Crystal record: Sm2Co15Ga2 (R-3m)

The starting structure is Materials Project mp-1188906.

VASP relaxed the atoms and the lattice in PBE, with PBE PAW potentials (Co, Ga_d, Sm_3), a 520 eV cutoff, Gaussian smearing of 0.1 eV and 4×4×4 k-points along the computed cell's own vectors. The spins are collinear and spin–orbit coupling is left out, so no moment has an orbital part. An atom's moment is the part within a sphere round it, so the atoms' moments needn't add up to the cell's. In a test, such moments on V to Ni lay typically 0.2 to 0.4 μB from measured ordered moments.

Computing times, on virtual CPUs of a shared Intel Xeon server
Method | k-points | Work | Runs | Total CPU time
PBE (VASP) | 4×4×4 | 1 cell of 19 atoms, relaxed | 2 | 37 min
A total includes any relaxation, mostly from another method's geometry, and further runs for band edges, spin states, other properties or references, whose cells and meshes can differ.

The 4f electrons of Sm are frozen in the core, as in Sm³⁺, so no computed moment includes theirs. By Hund's rules the free ion has 0.71 μB, from spin and orbit together, and a crystal's field can lower that. The PBE formation energy is against the pure elements, each relaxed by the same method, and has no fitted corrections. In a test on known compounds, such values lay typically 0.05 eV per atom from measured enthalpies, and over 0.18 in one case of ten. It doesn't show whether the crystal is stable against other compounds.

Property | Method and value
Net spin moment of the 19-atom cell, without the 4f electrons of Sm | PBE gives 20.84 μB
Formation energy | PBE gives −0.097 eV/atom
Volume | PBE gives 13.16 Å³ per atom

In PBE the state given has parallel spins, and no gap or one of under 0.1 eV. Its spins started with sizes of 2.5 μB on Co. The crystal was relaxed from a start with parallel spins. No other order was tried, so the true one is left open. The relaxation kept the symmetry of the atoms and their starting spins. Any distortions of under 0.02 Å were then averaged out.

The crystal is trigonal, R-3m (No. 166, hexagonal axes), with a = 8.408 Å, c = 12.254 Å. These and the sites are of the conventional cell, and the computed one has 19 atoms.

Element | Site | Position | Spin moment in PBE, without the 4f electrons of Sm (μB)
Co | 9d | 0, 1/2, 1/2 | 1.42
Co | 18f | 0, 0.2870, 0 | 1.54
Co | 18h | 0.0001, 0.5001, 0.1504 | 1.42
Ga | 6c | 0, 0, 0.1064 | −0.05
Sm | 6c | 0, 0, 0.3512 | −0.21